Relaxed structures from a DFT study of Bi on Si's site in Si3N4 (P31c)

They can include metastable forms and reference structures, such as a clean host or a free molecule. Learned potentials proposed many of the starting structures, and made any amorphous part.

A periodic cell (BiN48Si35, charge -2, atomic moments summing to 0.6 μB), relaxed in r2SCAN:
84
Lattice="3.8763 -6.7139 5.6197 -7.7525 0 5.6197 -3.8763 -6.7139 -5.6197" pbc="T T T"
N -3.886 -6.728 -3.933
N -2.67 -8.852 -2.613
N -6.316 -6.686 -2.582
N -2.599 -4.638 -2.585
N -1.602 -11.125 -1.287
N -5.083 -9.302 -1.31
N -8.788 -6.45 -1.306
N -1.144 -2.678 -1.281
Si -3.573 -8.466 -1.187
N -1.077 -6.401 -1.222
N -5.54 -4.427 -1.212
Si -5.531 -6.158 -1.108
Si -2.582 -5.581 -1.111
N -3.886 -6.742 -1.033
Si -5.191 -3.128 -0.067
Si -1.325 -9.997 0.017
Si -6.223 -9.621 -0.022
Si -8.028 -7.325 -0.02
Si -0.079 -7.265 -0.049
Si -2.326 -2.869 -0.042
N -2.68 -9.004 0.118
N -6.409 -6.817 0.194
N -2.764 -4.536 0.242
N -5.69 -9.092 1.533
N -8.853 -7.029 1.494
N -0.687 -7.034 1.507
N -1.7 -2.306 1.502
N -1.137 -10.837 1.553
Si -10.344 -7.864 1.619
N -4.849 -3.41 1.581
Si -1.637 -0.573 1.644
Si 0.332 -11.744 1.655
Bi -2.872 -7.49 1.657
Si -5.679 -7.265 1.731
Si -3.716 -4.681 1.74
N -4.997 -5.699 2.208
N -3.871 -11.207 2.5
N -7.712 -4.557 2.453
N 0.05 -4.443 2.514
Si -6.086 -3.917 2.726
Si -4.09 -12.891 2.798
Si -2.282 -10.579 2.841
Si -5.249 -10.181 2.794
Si -8.059 -6.234 2.836
Si -0.096 -6.151 2.778
Si 1.626 -3.822 2.824
Si -9.039 -3.483 2.791
Si -1.319 -3.428 2.792
N -6.498 -11.366 3.021
N 1.539 -6.663 3.011
N -2.601 -4.548 3.035
N -6.606 -2.189 3.023
N -2.577 -8.955 3.186
N -6.628 -7.072 3.185
Si -5.455 -6.167 4.19
N -5.033 -9.39 4.339
N -3.8 -6.768 4.334
N -0.963 -6.348 4.305
N -5.604 -4.423 4.343
Si 2.31 -6.131 4.446
Si -2.523 -5.603 4.41
Si -7.439 -1.751 4.437
Si -6.424 -12.336 4.451
Si -3.57 -8.47 4.472
N 0.046 -8.861 5.116
N -7.728 -8.981 5.297
N -3.933 -2.289 5.271
Si -6.173 -9.627 5.619
Si -0.185 -7.217 5.576
Si -5.27 -3.332 5.608
N -6.168 -6.775 5.726
N -6.527 -11.326 5.843
N -2.654 -8.805 5.84
N 1.455 -6.701 5.833
N -2.665 -4.612 5.805
N -6.539 -2.16 5.84
N -5.533 -9.058 7.145
N -0.99 -7.032 7.125
Si -5.453 -7.301 7.203
N -3.819 -6.736 7.25
Si -3.542 -5.041 7.238
N -5.01 -4.106 7.154
Si -2.518 -7.885 7.284
N -3.843 -6.755 10.109

A periodic cell (BiN48Si35, atomic moments summing to 0.7 μB), relaxed in r2SCAN:
84
Lattice="3.8763 -6.7139 5.6197 -7.7525 0 5.6197 -3.8763 -6.7139 -5.6197" pbc="T T T"
N -3.883 -6.733 -3.965
N -2.628 -8.849 -2.625
N -6.319 -6.688 -2.598
N -2.622 -4.63 -2.591
N -1.578 -11.146 -1.324
N -5.096 -9.296 -1.336
N -8.812 -6.434 -1.316
N -1.043 -6.405 -1.27
N -1.171 -2.621 -1.285
Si -3.572 -8.477 -1.236
N -5.515 -4.485 -1.216
N -3.86 -6.776 -1.118
Si -5.502 -6.201 -1.131
Si -2.577 -5.603 -1.145
Si -0.103 -7.245 -0.072
Si -1.321 -10.048 -0.022
Si -6.189 -9.6 -0.029
Si -8.046 -7.297 -0.037
Si -5.251 -3.228 -0.033
Si -2.328 -2.882 -0.029
N -2.721 -9.103 0.074
N -6.434 -6.771 0.181
N -2.703 -4.56 0.215
N -1.147 -10.834 1.545
N -5.546 -9.013 1.517
N -8.822 -7.003 1.501
N -0.694 -6.885 1.467
N -1.705 -2.318 1.505
Si 0.322 -11.75 1.644
Si -10.323 -7.851 1.62
Si -5.691 -7.272 1.636
N -4.275 -6.391 1.637
Si -3.652 -4.851 1.647
N -5.032 -3.869 1.56
Si -1.636 -0.586 1.633
Bi -2.597 -7.744 1.699
N -3.875 -11.207 2.507
N -7.758 -4.47 2.49
N 0.047 -4.422 2.543
Si -4.095 -12.893 2.8
Si -5.225 -10.16 2.807
Si -8.039 -6.15 2.804
Si -0.1 -6.104 2.821
Si -6.202 -3.779 2.805
Si 1.633 -3.814 2.806
Si -9.114 -3.444 2.809
Si -1.349 -3.44 2.781
Si -2.273 -10.66 2.871
N -6.506 -11.311 3.008
N 1.505 -6.678 3.027
N -2.614 -4.61 2.993
N -6.452 -6.766 3.07
N -6.557 -2.114 3.065
N -2.543 -9.048 3.337
N -5.063 -9.345 4.346
N -0.987 -6.389 4.308
N -5.552 -4.425 4.296
Si -6.439 -12.303 4.434
N -3.83 -6.755 4.375
Si -5.468 -6.159 4.374
Si -2.531 -5.601 4.417
Si -3.586 -8.471 4.548
Si 2.296 -6.143 4.451
Si -7.453 -1.71 4.467
N -0.01 -8.929 5.247
N -7.757 -8.957 5.306
N -3.904 -2.267 5.297
Si -6.195 -9.612 5.627
Si -0.204 -7.252 5.595
Si -5.241 -3.312 5.597
N -6.548 -11.303 5.833
N -6.21 -6.773 5.773
N 1.436 -6.724 5.825
N -2.65 -4.587 5.807
N -6.517 -2.148 5.833
N -2.677 -8.845 5.92
N -1.006 -7.032 7.136
N -5.022 -4.117 7.124
N -5.572 -9.035 7.154
Si -5.47 -7.298 7.246
Si -3.544 -5.019 7.235
Si -2.537 -7.836 7.298
N -3.842 -6.714 7.257
N -3.85 -6.729 10.101

A periodic cell (BiN48Si35, charge -5), relaxed in r2SCAN:
84
Lattice="3.8763 -6.7139 5.6197 -7.7525 0 5.6197 -3.8763 -6.7139 -5.6197" pbc="T T T"
N -3.888 -6.713 -3.974
N -2.659 -8.849 -2.614
N -6.335 -6.731 -2.598
N -2.583 -4.635 -2.612
N -1.593 -11.108 -1.277
N -5.101 -9.3 -1.317
N -8.78 -6.426 -1.311
N -1.138 -2.637 -1.314
Si -3.567 -8.48 -1.176
N -3.855 -6.783 -1.194
N -1.076 -6.413 -1.243
N -5.43 -4.588 -1.232
Si -5.491 -6.256 -1.125
Si -2.579 -5.591 -1.128
Si -2.334 -2.852 -0.065
Si -1.349 -9.962 0.042
Si -6.257 -9.638 -0.032
Si -8.029 -7.317 -0.026
Si -0.091 -7.247 -0.031
N -2.707 -8.998 0.138
N -6.423 -6.815 0.186
N -2.681 -4.5 0.169
N -4.889 -3.555 1.371
N -5.829 -9.166 1.528
N -8.864 -7.017 1.479
N -0.658 -6.997 1.484
N -1.677 -2.295 1.481
Si 0.342 -11.731 1.641
N -1.128 -10.835 1.553
Si -10.351 -7.853 1.625
Si -3.737 -4.845 1.625
Si -1.636 -0.571 1.626
Si -5.647 -7.273 1.717
Bi -3.118 -7.462 1.755
N -5.108 -5.63 2.429
N -7.706 -4.559 2.45
N -3.824 -11.158 2.521
N 0.044 -4.425 2.531
Si -6.015 -3.989 2.67
Si -4.075 -12.854 2.793
Si -5.245 -10.154 2.778
Si -8.04 -6.251 2.835
Si -0.117 -6.153 2.753
Si 1.62 -3.814 2.833
Si -9.025 -3.487 2.777
Si -1.357 -3.433 2.778
Si -2.202 -10.602 2.926
N -6.472 -11.372 3.013
N 1.54 -6.635 3.015
N -2.64 -4.531 2.998
N -6.521 -2.186 3.058
N -6.663 -7.153 3.175
N -2.202 -9.129 3.7
Si -5.461 -6.159 4.154
N -5.013 -9.377 4.328
N -0.954 -6.307 4.31
Si -6.418 -12.325 4.444
N -3.804 -6.754 4.422
Si 2.318 -6.114 4.441
Si -2.54 -5.601 4.365
N -5.666 -4.402 4.395
Si -7.416 -1.752 4.426
Si -3.521 -8.455 4.506
N 0.064 -8.812 5.129
N -3.962 -2.28 5.244
Si -1.429 -9.773 5.338
N -7.735 -8.977 5.302
Si -6.166 -9.594 5.603
Si -0.187 -7.191 5.572
Si -5.293 -3.32 5.615
N -6.157 -6.792 5.699
N -6.52 -11.306 5.825
N 1.458 -6.664 5.834
N -2.693 -4.623 5.775
N -6.556 -2.146 5.858
N -2.755 -8.792 5.976
N -5.544 -9.046 7.149
N -0.997 -6.988 7.129
Si -5.472 -7.281 7.194
Si -3.539 -5.024 7.231
N -5.006 -4.081 7.17
Si -2.527 -7.86 7.334
N -3.836 -6.709 7.304
N -3.833 -6.746 10.109

A periodic cell (BiN48Si35, charge -4, atomic moments summing to 0.6 μB), relaxed in r2SCAN:
84
Lattice="3.8763 -6.7139 5.6197 -7.7525 0 5.6197 -3.8763 -6.7139 -5.6197" pbc="T T T"
N -3.887 -6.711 -3.955
N -2.67 -8.843 -2.609
N -6.321 -6.695 -2.58
N -2.591 -4.625 -2.607
N -1.618 -11.106 -1.269
N -5.093 -9.299 -1.308
N -8.777 -6.439 -1.297
N -1.139 -2.628 -1.315
Si -3.578 -8.453 -1.178
N -1.075 -6.402 -1.23
N -5.518 -4.461 -1.217
N -3.871 -6.734 -1.132
Si -5.511 -6.176 -1.101
Si -2.569 -5.564 -1.122
Si -5.204 -3.122 -0.108
Si -2.32 -2.835 -0.068
Si -1.351 -9.96 0.039
Si -6.246 -9.643 -0.023
Si -8.009 -7.317 -0.01
Si -0.082 -7.256 -0.039
N -2.695 -8.96 0.14
N -6.393 -6.808 0.213
N -2.697 -4.477 0.181
N -5.803 -9.161 1.54
N -8.858 -7.02 1.487
N -0.649 -7.041 1.5
N -4.842 -3.495 1.506
N -1.693 -2.285 1.49
Si 0.33 -11.728 1.647
N -1.145 -10.836 1.552
Si -10.349 -7.85 1.625
Si -1.635 -0.561 1.643
Bi -3.05 -7.371 1.704
Si -3.718 -4.812 1.666
Si -5.631 -7.302 1.76
N -5.104 -5.633 2.408
N -3.866 -11.203 2.498
N -7.708 -4.561 2.457
N 0.041 -4.428 2.515
Si -6.036 -3.983 2.719
Si -4.086 -12.885 2.8
Si -5.263 -10.187 2.784
Si -8.042 -6.249 2.84
Si -0.104 -6.153 2.756
Si 1.615 -3.813 2.834
Si -9.026 -3.481 2.779
Si -1.348 -3.426 2.784
Si -2.274 -10.571 2.865
N -6.491 -11.393 3.018
N 1.548 -6.636 3.013
N -2.63 -4.525 3.024
N -6.555 -2.196 3.031
N -6.657 -7.144 3.197
N -2.487 -8.99 3.293
Si -5.458 -6.16 4.168
N -5.033 -9.399 4.332
N -0.955 -6.32 4.303
N -3.805 -6.78 4.386
Si 2.314 -6.114 4.448
Si -2.538 -5.613 4.374
N -5.652 -4.406 4.405
Si -7.418 -1.745 4.424
Si -6.418 -12.336 4.455
Si -3.556 -8.482 4.475
N 0.043 -8.832 5.105
N -7.737 -8.981 5.293
N -3.946 -2.28 5.258
Si -6.18 -9.613 5.606
Si -0.192 -7.197 5.567
Si -5.282 -3.317 5.627
N -6.157 -6.788 5.711
N -6.526 -11.317 5.835
N 1.453 -6.686 5.834
N -2.689 -4.631 5.783
N -2.674 -8.819 5.874
N -6.549 -2.143 5.852
N -5.531 -9.054 7.136
N -0.991 -7.028 7.127
Si -5.468 -7.294 7.197
Si -3.544 -5.045 7.231
N -5.004 -4.09 7.176
Si -2.521 -7.891 7.293
N -3.825 -6.741 7.268
N -3.837 -6.747 10.11

A periodic cell (BiN48Si35, charge -5), relaxed in r2SCAN:
84
Lattice="3.8763 -6.7139 5.6197 -7.7525 0 5.6197 -3.8763 -6.7139 -5.6197" pbc="T T T"
N -3.714 -6.827 -4.116
Si -5.462 -7.032 -3.897
N -2.624 -8.879 -2.633
N -2.641 -4.543 -2.609
N -6.579 -7.078 -2.477
Si -5.52 -6.007 -1.449
N -3.907 -6.641 -1.259
N -8.829 -6.483 -1.27
N -1.043 -6.349 -1.32
N -1.147 -2.627 -1.29
N -4.937 -9.338 -1.243
Si -3.502 -8.314 -1.211
Si -2.587 -5.545 -1.204
N -5.726 -4.267 -1.129
Si -7.873 -7.249 -0.064
Si -6.123 -9.623 0.018
Si -0.425 -7.393 -0.023
Si -5.266 -3.18 0.036
Si -2.28 -2.832 0.036
N -2.481 -8.283 0.106
N -6.272 -6.666 0.155
N -2.667 -4.532 0.216
Bi -1.651 -10.455 0.339
N -5.521 -8.992 1.534
N -8.674 -7.094 1.501
N -5.015 -3.994 1.55
N -1.629 -2.259 1.529
Si 0.233 -11.776 1.625
Si -10.214 -7.901 1.57
Si -5.503 -7.224 1.588
N -1.046 -6.938 1.582
Si -2.581 -7.716 1.673
N -3.91 -6.591 1.706
Si -3.558 -4.928 1.657
N -1.331 -12.064 2.451
N -7.756 -4.474 2.455
N 0.011 -4.485 2.529
N -3.891 -11.234 2.595
Si 1.603 -3.841 2.663
Si -4.143 -12.937 2.847
Si -2.277 -10.542 2.813
Si -5.19 -10.155 2.824
Si -7.972 -6.171 2.787
Si -0.222 -6.176 2.844
Si -6.202 -3.804 2.761
Si -9.119 -3.437 2.77
Si -1.315 -3.382 2.812
N -6.439 -11.32 3.048
N -2.771 -8.754 3.029
N 1.297 -6.955 3.037
N -6.333 -6.671 3.006
N -6.563 -2.125 2.979
N -2.623 -4.532 3.058
N -5.036 -9.302 4.338
Si 2.306 -6.255 4.286
N -5.561 -4.386 4.256
Si -3.608 -8.355 4.449
N -1.058 -6.362 4.371
Si -7.412 -1.727 4.435
Si -6.415 -12.304 4.494
N -3.917 -6.647 4.5
Si -5.563 -6.124 4.467
Si -2.591 -5.523 4.522
N -7.691 -8.961 5.223
N -3.78 -2.217 5.22
N 0.002 -8.898 5.351
Si -5.133 -3.23 5.457
Si -6.202 -9.643 5.592
Si -0.211 -7.203 5.633
N -6.427 -2.146 5.745
N -2.659 -8.728 5.84
N -6.429 -6.699 5.827
N 1.451 -6.696 5.768
N -6.311 -11.34 5.873
N -2.696 -4.554 5.914
N -5.069 -3.974 6.944
N -5.528 -9.041 7.104
N -1.091 -6.961 7.128
Si -2.626 -7.753 7.249
Si -5.603 -7.325 7.207
N -3.981 -6.692 7.289
Si -3.808 -4.961 7.544
N -5.091 -4.798 9.146
N -3.821 -6.782 10.056

A periodic cell (BiN96Si71, charge +1), relaxed in r2SCAN:
168
Lattice="0 13.4278 0 11.6288 6.7139 0 -3.8763 6.7139 -11.2395" pbc="T T T"
Si 7.568 19.713 -11.235
N -2.771 8.881 -11.047
N 1.259 11.326 -11.024
N 5.303 13.391 -11.036
N -2.424 13.493 -10.992
N 1.212 15.562 -11.034
N -2.621 17.998 -11.026
N 4.941 18.166 -11.007
N 1.415 20.123 -11.026
N 5.074 22.276 -11.026
N 2.716 9.352 -9.711
N -1.654 11.112 -9.707
N 2.857 13.127 -9.711
N -1.149 16.043 -9.724
N 2.178 17.83 -9.718
N -1.033 19.835 -9.714
N 6.728 19.822 -9.713
N 6.067 24.531 -9.719
Si 1.327 12.307 -9.597
Si 6.127 12.835 -9.6
Si -1.609 12.858 -9.595
N 0.016 13.431 -9.593
N 7.77 13.387 -9.601
Si 0.323 15.131 -9.605
Si -2.545 18.985 -9.604
Si 5.163 19.069 -9.561
Si 2.232 19.565 -9.599
N 3.851 20.174 -9.572
Si 4.178 21.865 -9.595
Si 8.122 15.062 -9.537
N 6.642 15.941 -9.464
N 0.013 8.941 -8.755
N 7.751 22.366 -8.758
N 3.872 15.67 -8.743
Si -2.303 16.302 -8.457
Si -0.223 7.256 -8.429
Si 1.577 9.604 -8.434
Si -1.32 9.982 -8.424
Si 3.658 13.976 -8.429
Si 2.513 16.705 -8.438
Si 7.534 20.684 -8.429
Si 6.403 23.406 -8.439
Si 5.412 16.313 -8.329
N -2.571 8.797 -8.196
N 1.207 11.289 -8.216
N -2.456 13.434 -8.22
N 5.3 13.442 -8.217
N 1.244 15.541 -8.216
N -2.663 17.986 -8.215
N 5.084 18.014 -8.201
N 1.414 20.15 -8.209
N 5.122 22.255 -8.216
N -1.02 7.002 -6.892
N 2.186 9.021 -6.906
N -1.157 10.8 -6.901
N 6.593 10.799 -6.909
N 2.848 13.727 -6.902
N -1.686 15.731 -6.933
N 2.713 17.521 -6.905
N 6.72 20.435 -6.91
Si 2.24 7.288 -6.789
Si 0.314 11.724 -6.79
Si 8.062 11.716 -6.799
N -0.001 13.424 -6.788
N 7.754 13.419 -6.793
Si -1.63 13.999 -6.803
Si 6.119 13.987 -6.781
Si 1.318 14.545 -6.794
Si 9.084 14.525 -6.769
N 6.026 15.721 -6.83
Si 4.178 18.443 -6.778
N 3.872 20.141 -6.782
Si 5.191 21.26 -6.794
N 0.009 17.9 -5.956
N 3.87 11.181 -5.947
N 7.746 17.88 -5.935
Si -1.341 16.87 -5.681
Si -0.211 6.153 -5.62
Si 2.522 10.148 -5.632
Si 5.441 10.531 -5.637
Si 3.648 12.865 -5.624
Si 6.393 16.858 -5.587
Si 1.575 17.242 -5.627
Si 9.322 17.226 -5.635
Si 7.523 19.57 -5.639
N 1.422 6.69 -5.398
N 5.081 8.843 -5.411
N 1.244 11.308 -5.409
N 9.001 11.303 -5.417
N 5.293 13.385 -5.405
N 8.955 15.543 -5.4
N 1.214 15.556 -5.407
N 5.107 18.01 -5.402
N 9.167 20.103 -5.429
N -1.174 16.028 -4.173
N -1.022 6.386 -4.083
N 2.712 9.32 -4.107
N 6.051 11.104 -4.101
N 2.837 13.115 -4.093
N 6.594 16.034 -4.068
N 2.176 17.82 -4.089
N 9.962 17.793 -4.12
N 6.698 19.815 -4.121
Si 2.239 6.125 -3.975
N 3.865 6.702 -3.98
Si 4.178 8.4 -3.995
Si 1.308 12.297 -3.985
Si 9.076 12.289 -3.989
Si 6.112 12.836 -3.981
N -0.018 13.416 -3.977
N 7.752 13.404 -3.979
Si 0.299 15.118 -3.998
Si 8.061 15.111 -3.977
Si 5.176 19.008 -3.992
Si 9.992 19.518 -4.027
N 7.686 8.905 -3.231
N 0.005 8.939 -3.134
N 3.87 15.656 -3.143
Si 9.241 9.556 -2.986
Si 7.503 7.217 -2.845
Si -0.216 7.259 -2.814
Si 1.578 9.592 -2.83
Si 6.363 9.96 -2.846
Si 3.647 13.973 -2.823
Si 5.439 16.315 -2.811
Si 2.524 16.687 -2.825
Si 10.283 16.685 -2.828
N 1.425 6.726 -2.583
N 5.094 8.812 -2.601
N 8.963 11.244 -2.598
N 1.215 11.275 -2.607
N 5.287 13.444 -2.597
N 1.22 15.546 -2.598
N 8.996 15.54 -2.603
N 5.096 18.003 -2.604
N 9.11 20.011 -2.643
N 9.866 8.771 -1.579
N 2.78 4.049 -1.283
N 6.726 7.021 -1.293
Si 9.977 7.093 -1.255
N 2.206 9.029 -1.301
N 6.57 10.787 -1.318
N 2.838 13.747 -1.278
N 10.592 13.761 -1.28
N 6.04 15.75 -1.274
N 10.472 17.507 -1.29
Si 4.221 5.01 -1.179
N 3.883 6.703 -1.17
Si 2.267 7.304 -1.178
Si 5.191 7.831 -1.176
Si 0.334 11.68 -1.175
Si 7.991 11.758 -1.23
N 0.007 13.374 -1.176
N 7.724 13.454 -1.207
Si 6.096 14.023 -1.175
Si 1.294 14.532 -1.189
Si 9.052 14.562 -1.177
N 0.208 4.66 -0.442
N 3.878 11.195 -0.326
N 7.756 17.902 -0.324
Bi 10.301 10.062 -0.09
Si 1.666 3.832 -0.001
Si 7.522 6.158 -0.008
Si 2.542 10.143 -0.017
Si 5.444 10.535 -0.013
Si 3.65 12.878 -0.006
Si 6.402 16.874 -0.006
Si 9.324 17.244 -0.011

A periodic cell (BiN96Si71, charge -1), relaxed in r2SCAN:
168
Lattice="0 13.4278 0 11.6288 6.7139 0 -3.8763 6.7139 -11.2395" pbc="T T T"
Si -0.225 19.6 -11.238
Si 2.512 23.584 -11.223
N 5.315 13.373 -11.063
N -2.7 8.843 -11.013
N 1.259 11.339 -11.014
N -2.466 13.511 -10.982
N 1.223 15.569 -11.022
Bi 4.79 15.987 -11.004
N -2.623 18.004 -11.018
N 4.965 18.158 -11.011
N 1.428 20.107 -11.016
N 5.074 22.281 -11.01
N 2.708 9.342 -9.696
N -1.706 11.122 -9.735
N 2.86 13.145 -9.702
N -1.144 16.062 -9.706
N 2.182 17.814 -9.689
N -1.027 19.825 -9.706
N 6.724 19.834 -9.714
N 6.06 24.539 -9.709
Si 1.312 12.319 -9.59
Si 6.13 12.843 -9.594
Si -1.648 12.851 -9.62
N 0 13.436 -9.587
N 7.749 13.417 -9.61
Si 0.314 15.131 -9.596
Si 7.989 15.153 -9.625
Si -2.564 19.02 -9.607
Si 5.204 19.026 -9.593
Si 2.256 19.565 -9.586
Si 4.181 21.849 -9.583
N 6.462 15.902 -9.535
N 3.87 20.163 -9.543
N -0.017 8.954 -8.752
N 7.748 22.38 -8.745
N 3.873 15.677 -8.578
Si -1.385 9.992 -8.476
Si 7.529 20.683 -8.456
Si -0.232 7.268 -8.434
Si 1.551 9.606 -8.432
Si 3.649 13.953 -8.376
Si -2.309 16.316 -8.444
Si 2.492 16.719 -8.372
Si 6.401 23.413 -8.43
N -2.665 8.835 -8.232
N 1.209 11.297 -8.211
N -2.458 13.448 -8.216
N 5.286 13.42 -8.192
N 1.236 15.537 -8.198
Si 5.484 16.335 -8.244
N -2.674 18.004 -8.221
N 5.088 18.021 -8.166
N 1.411 20.162 -8.208
N 5.113 22.273 -8.201
N -1.042 7.028 -6.902
N 2.168 9.028 -6.9
N -1.175 10.796 -6.922
N 6.589 10.808 -6.898
N 2.824 13.705 -6.872
N -1.691 15.742 -6.914
N 2.696 17.556 -6.866
N 6.72 20.449 -6.909
Si 2.234 7.295 -6.782
Si 0.295 11.717 -6.795
Si 8.064 11.723 -6.798
N -0.014 13.421 -6.781
N 7.743 13.42 -6.793
Si -1.642 14.006 -6.803
Si 6.116 13.982 -6.762
Si 1.299 14.542 -6.774
Si 9.049 14.557 -6.812
N 6.047 15.718 -6.756
Si 4.181 18.461 -6.758
N 3.868 20.157 -6.758
Si 5.194 21.269 -6.788
N 3.869 11.177 -5.928
N -0.005 17.914 -5.946
N 7.739 17.897 -5.911
Si -0.233 6.173 -5.621
Si 2.513 10.149 -5.624
Si 5.447 10.535 -5.619
Si 3.641 12.857 -5.598
Si -1.352 16.875 -5.646
Si 9.318 17.229 -5.643
Si 1.555 17.259 -5.595
Si 7.516 19.591 -5.632
Si 6.396 16.874 -5.539
N 1.412 6.695 -5.396
N 5.092 8.848 -5.398
N 1.236 11.311 -5.408
N 8.997 11.316 -5.418
N 5.285 13.378 -5.388
N 1.205 15.564 -5.4
N 8.936 15.551 -5.411
N 5.105 18.027 -5.372
N 9.162 20.114 -5.422
N -1.035 6.407 -4.088
N 2.719 9.325 -4.099
N 6.062 11.106 -4.085
N 2.834 13.112 -4.075
N -1.158 16.049 -4.133
N 2.167 17.83 -4.068
N 9.977 17.79 -4.133
N 6.698 19.845 -4.105
Si 2.23 6.138 -3.961
N 3.862 6.716 -3.965
Si 4.19 8.412 -3.979
Si 1.302 12.296 -3.976
Si 9.065 12.299 -3.986
Si 6.114 12.841 -3.962
N -0.02 13.418 -3.983
N 7.744 13.423 -3.984
Si 0.303 15.124 -3.977
Si 8.063 15.125 -3.968
N 6.599 16.059 -4.025
Si 5.175 19.026 -3.96
Si 9.99 19.516 -4.026
N 0.005 8.936 -3.134
N 7.761 8.929 -3.127
N 3.869 15.669 -3.139
Si 7.534 7.232 -2.829
Si -0.231 7.251 -2.791
Si 1.577 9.579 -2.821
Si 9.357 9.593 -2.836
Si 6.416 9.973 -2.821
Si 3.635 13.988 -2.803
Si 5.426 16.33 -2.784
Si 2.512 16.698 -2.789
Si 10.29 16.688 -2.829
N 1.423 6.754 -2.584
N 5.126 8.823 -2.593
N 1.214 11.264 -2.606
N 8.931 11.282 -2.613
N 5.282 13.452 -2.587
N 1.252 15.512 -2.604
N 8.998 15.557 -2.598
N 5.081 18.018 -2.575
N 9.12 19.985 -2.635
N 9.997 8.837 -1.458
N 2.737 4.048 -1.26
N 6.729 7.016 -1.278
Si 10.039 7.157 -1.3
N 2.209 9.034 -1.29
N 6.598 10.818 -1.29
N 2.844 13.745 -1.266
N 10.588 13.767 -1.271
N 10.476 17.501 -1.284
Si 4.163 4.999 -1.151
N 3.87 6.71 -1.156
Si 5.182 7.829 -1.171
Si 0.338 11.678 -1.172
Si 8.063 11.816 -1.199
N 0.034 13.36 -1.191
N 7.728 13.498 -1.209
Si 6.099 14.028 -1.165
Si 9.076 14.573 -1.167
N 6.017 15.755 -1.249
Si 2.233 7.297 -1.143
Si 1.292 14.559 -1.149
N 0.042 4.553 -0.484
N 3.876 11.197 -0.318
N 7.753 17.885 -0.31
Si 1.446 3.849 -0.044
Si 7.522 6.129 -0.007
Si 2.534 10.148 -0.005
Si 5.44 10.554 -0.004
Si 11.415 12.81 -0.034
Si 9.331 17.239 -0.001
